Crystal record: Ca2CdNi2 (Immm)

Ca2CdNi2 was derived from Ca2MgNi2 (Immm) by replacing Mg by Cd.

r2SCAN: meta-GGA DFT, gave the structure
HSE06: hybrid DFT, relaxed for itself
PBEsol: plane-wave DFT, relaxed for itself
PET-OMat-S: machine-learned potential, relaxed for itself

Computing times, on virtual CPUs of a shared AMD EPYC server
Method | k-points | One run
r2SCAN | 10×10×10 | 87 s on 1 CPU
PBEsol | 10×10×10 | 48 s on 1 CPU
r2SCAN (second run) | 10×10×10 | 42 s on 1 CPU
HSE06 | 8×8×8 | 45 s on 6 CPUs
PET-OMat-S | n/a | under 1 s on 1 CPU
One run is the wall time to compute the 5-atom cell from scratch, at fixed geometry with those k-points, plus any analysis of its bands, orbitals and charges, which differs between methods.

The properties listed below are for a state with no moment on Ni. HSE06 tends to make a metal's bands too wide and its moments too large, so a GGA is often nearer to measurement. The density of states is a broadened average over interpolated bands, and can be 20% or more from the value at the Fermi level itself.

data_Ca2CdNi2
_symmetry_space_group_name_H-M 'Immm'
_symmetry_Int_Tables_number 71
_cell_length_a 4.237
_cell_length_b 5.583
_cell_length_c 8.672
_cell_angle_alpha 90
_cell_angle_beta 90
_cell_angle_gamma 90
loop_
_atom_site_label
_atom_site_fract_x
_atom_site_fract_y
_atom_site_fract_z
Cd1 0.5 0 0
Ca1 0 0 0.2968
Ni1 0 0.2905 0

Property | Method and value
Formation energy (eV/atom) | r2SCAN gives −0.163, HSE06 gives −0.157, PBEsol gives −0.191, PET-OMat-S gives −0.214
Volume per atom (Å³) | r2SCAN gives 20.51, HSE06 gives 20.90, PBEsol gives 19.91, PET-OMat-S gives 20.86
Bulk modulus (GPa) | PBEsol gives 63, PET-OMat-S gives 56
Density of states at E_F (states/eV per atom) | r2SCAN gives 0.51, HSE06 gives 0.39, PBEsol gives 0.53
Shear modulus (GPa) | PBEsol gives 29, PET-OMat-S gives 25
Debye temperature from elasticity (K) | PBEsol gives 290, PET-OMat-S gives 273
Highest phonon at Γ (cm⁻¹) | r2SCAN gives 210, HSE06 gives 201, PBEsol gives 215, PET-OMat-S gives 209

It has no band gap in r2SCAN. It has none in HSE06 either.

At 0 K, r2SCAN finds no imaginary vibration at the zone centre.